Relaxed structures: VOCl

The amount of Co in VOCl was varied, by putting it in place of one V atom in cells of 24 and 12 atoms. In each cell the atoms and the lattice relaxed.

VOCl (Pmmn), spin-polarized, relaxed in rev-vdW-DF2 (VASP):
{"group": "Pmmn", "origin": 2, "cell": {"a": 3.324, "b": 3.76, "c": 7.771}, "sites": [["Cl", "2a", 0.25, 0.25, 0.6695], ["O", "2a", 0.25, 0.25, 0.0505], ["V", "2b", 0.25, 0.75, 0.1157]]}

Co substituting for V in VOCl (Pmmn), 12.5% Co, spin-polarized, relaxed in rev-vdW-DF2 (VASP):
{"group": "Fmm2", "cell": {"a": 7.519, "b": 13.267, "c": 15.457}, "sites": [["Cl", "8b", 0.25, 0.25, 0.2899], ["Cl", "8c", 0, 0.1239, 0.4607], ["Cl", "8c", 0, 0.1293, 0.9579], ["Cl", "8d", 0.2485, 0, 0.2899], ["Co", "4a", 0, 0, 0.0575], ["O", "8b", 0.25, 0.25, 0.0968], ["O", "8c", 0, 0.1261, 0.6518], ["O", "8c", 0, 0.1348, 0.1572], ["O", "8d", 0.2468, 0, 0.6016], ["V", "4a", 0, 0, 0.5688], ["V", "8c", 0, 0.2488, 0.0684], ["V", "16e", 0.2461, 0.1238, 0.1813]]}

Co substituting for V in VOCl (Pmmn), 25% Co, spin-polarized, relaxed in rev-vdW-DF2 (VASP):
12
Lattice="-3.3239 3.7364 0 -3.3239 -3.7364 0 3.3239 0 7.6972" pbc="T T T"
O -1.662 -1.866 0.402
O -1.662 1.866 0.402
V -1.662 0 0.835
Co -4.986 0 1.065
Cl -3.25 0 2.544
Cl -0.074 0 2.544
Cl -1.662 -1.79 5.183
Cl -1.662 1.79 5.183
V 0 -1.868 6.871
V 0 1.868 6.871
O -3.455 0 7.142
O 0.131 0 7.142
